Relaxed structures: MgGa2

Films of MgGa2 with (0001) faces were cut to different thicknesses. Each has the bulk's composition, and bare surfaces. The in-plane lattice was held at the bulk's, and all atoms relaxed.

MgGa2 (P63/mmc), relaxed in r2SCAN:
{"group": "P6_3/mmc", "cell": {"a": 4.291, "c": 6.907}, "sites": [["Ga", "4f", "1/3", "2/3", 0.0523], ["Mg", "2b", 0, 0, 0.25]]}

MgGa2 (P63/mmc), relaxed in PBEsol:
{"group": "P6_3/mmc", "cell": {"a": 4.299, "c": 6.881}, "sites": [["Ga", "4f", "1/3", "2/3", 0.0511], ["Mg", "2b", 0, 0, 0.25]]}

MgGa2 (P63/mmc), relaxed in r2SCAN+SOC:
{"group": "P6_3/mmc", "cell": {"a": 4.29, "c": 6.908}, "sites": [["Ga", "4f", "1/3", "2/3", 0.0523], ["Mg", "2b", 0, 0, 0.25]]}

The (0001) surface of MgGa2 (P63/mmc), 3.4 Å film, relaxed in r2SCAN:
3
Lattice="4.2899 0 0 -2.1449 3.7151 0 0 0 15.7265" pbc="T T F"
Ga 2.145 1.238 6.593
Mg 0 0 7.863
Ga 2.145 1.238 9.133

The (0001) surface of MgGa2 (P63/mmc), 3.4 Å film, relaxed in PBEsol:
3
Lattice="4.298 0 0 -2.149 3.7222 0 0 0 15.7265" pbc="T T F"
Ga 2.149 1.241 6.578
Mg 0 0 7.863
Ga 2.149 1.241 9.149

The (0001) surface of MgGa2 (P63/mmc), 3.4 Å film, relaxed in r2SCAN+SOC:
3
Lattice="4.2896 0 0 -2.1448 3.7149 0 0 0 15.7265" pbc="T T F"
Ga 2.145 1.238 6.593
Mg 0 0 7.863
Ga 2.145 1.238 9.133

The (0001) surface of MgGa2 (P63/mmc), 6.8 Å film, relaxed in r2SCAN (doubtful):
6
Lattice="4.2899 0 0 -2.1449 3.7151 0 0 0 19.1385" pbc="T T F"
Ga 2.145 1.238 6.725
Mg 0 0 7.847
Ga 0 2.477 9.216
Ga 2.145 1.238 9.923
Mg 0 0 11.292
Ga 0 2.477 12.413

The (0001) surface of MgGa2 (P63/mmc), 6.8 Å film, relaxed in PBEsol (doubtful: the cells may differ in a second way, such as a distortion that only some of them made, so their differences needn't come from the stated change):
6
Lattice="4.298 0 0 -2.149 3.7222 0 0 0 19.1385" pbc="T T F"
Ga 2.149 1.241 6.802
Mg 0 0 7.88
Ga 0 2.481 9.172
Ga 2.149 1.241 9.966
Mg 0 0 11.258
Ga 0 2.481 12.337

The (0001) surface of MgGa2 (P63/mmc), 6.8 Å film, relaxed in r2SCAN+SOC (doubtful: the cells may differ in a second way, such as a distortion that only some of them made, so their differences needn't come from the stated change):
6
Lattice="4.2896 0 0 -2.1448 3.7149 0 0 0 19.1385" pbc="T T F"
Ga 2.145 1.238 6.724
Mg 0 0 7.846
Ga 0 2.477 9.216
Ga 2.145 1.238 9.922
Mg 0 0 11.292
Ga 0 2.477 12.414

The (0001) surface of MgGa2 (P63/mmc), 10.2 Å film, relaxed in r2SCAN:
9
Lattice="4.2899 0 0 -2.1449 3.7151 0 0 0 22.5504" pbc="T T F"
Ga 2.145 1.238 6.278
Mg 0 0 7.724
Ga 2.145 1.238 9.08
Ga 0 2.477 9.818
Mg 0 0 11.275
Ga 0 2.477 12.733
Ga 2.145 1.238 13.471
Mg 0 0 14.826
Ga 2.145 1.238 16.273

The (0001) surface of MgGa2 (P63/mmc), 10.2 Å film, relaxed in PBEsol:
9
Lattice="4.298 0 0 -2.149 3.7222 0 0 0 22.5504" pbc="T T F"
Ga 2.149 1.241 6.349
Mg 0 0 7.775
Ga 2.149 1.241 9.15
Ga 0 2.481 9.815
Mg 0 0 11.275
Ga 0 2.481 12.736
Ga 2.149 1.241 13.4
Mg 0 0 14.775
Ga 2.149 1.241 16.201

The (0001) surface of MgGa2 (P63/mmc), 10.2 Å film, relaxed in r2SCAN+SOC:
9
Lattice="4.2896 0 0 -2.1448 3.7149 0 0 0 22.5504" pbc="T T F"
Ga 2.145 1.238 6.277
Mg 0 0 7.724
Ga 2.145 1.238 9.079
Ga 0 2.477 9.817
Mg 0 0 11.275
Ga 0 2.477 12.733
Ga 2.145 1.238 13.471
Mg 0 0 14.827
Ga 2.145 1.238 16.273

The (0001) surface of MgGa2 (P63/mmc), 13.6 Å film, relaxed in r2SCAN:
12
Lattice="4.2899 0 0 -2.1449 3.7151 0 0 0 25.9623" pbc="T T F"
Ga 2.145 1.238 6.147
Mg 0 0 7.69
Ga 2.145 1.238 8.996
Ga 0 2.477 9.792
Mg 0 0 11.195
Ga 0 2.477 12.632
Ga 2.145 1.238 13.33
Mg 0 0 14.767
Ga 2.145 1.238 16.17
Ga 0 2.477 16.966
Mg 0 0 18.273
Ga 0 2.477 19.815

The (0001) surface of MgGa2 (P63/mmc), 13.6 Å film, relaxed in PBEsol:
12
Lattice="4.298 0 0 -2.149 3.7222 0 0 0 25.9623" pbc="T T F"
Ga 2.149 1.241 6.27
Mg 0 0 7.761
Ga 2.149 1.241 9.096
Ga 0 2.481 9.823
Mg 0 0 11.241
Ga 0 2.481 12.681
Ga 2.149 1.241 13.282
Mg 0 0 14.721
Ga 2.149 1.241 16.139
Ga 0 2.481 16.866
Mg 0 0 18.201
Ga 0 2.481 19.693

The (0001) surface of MgGa2 (P63/mmc), 13.6 Å film, relaxed in r2SCAN+SOC:
12
Lattice="4.2896 0 0 -2.1448 3.7149 0 0 0 25.9623" pbc="T T F"
Ga 2.145 1.238 6.147
Mg 0 0 7.689
Ga 2.145 1.238 8.996
Ga 0 2.477 9.792
Mg 0 0 11.195
Ga 0 2.477 12.632
Ga 2.145 1.238 13.33
Mg 0 0 14.767
Ga 2.145 1.238 16.17
Ga 0 2.477 16.966
Mg 0 0 18.273
Ga 0 2.477 19.815
